Relaxed structures: Ti2N

Films of Ti2N with (001) faces were cut to different thicknesses. Each has the bulk's composition, and bare surfaces. The in-plane lattice was held at the bulk's, and all atoms relaxed.

The (001) surface of Ti2N (P42/mnm), 9.1 Å film, relaxed in PBE:
18
Lattice="4.9529 0 0 0 4.9529 0 0 0 20.584" pbc="T T F"
N 2.476 2.476 6.544
Ti 3.828 1.125 6.62
Ti 1.125 3.828 6.62
N 0 0 7.935
Ti 1.461 1.461 8.044
Ti 3.492 3.492 8.044
Ti 3.943 1.01 9.508
Ti 1.01 3.943 9.508
N 2.476 2.476 9.563
N 0 0 11.021
Ti 1.467 1.467 11.076
Ti 3.486 3.486 11.076
Ti 3.938 1.015 12.54
Ti 1.015 3.938 12.54
N 2.476 2.476 12.649
N 0 0 14.04
Ti 1.352 1.352 13.964
Ti 3.601 3.601 13.964
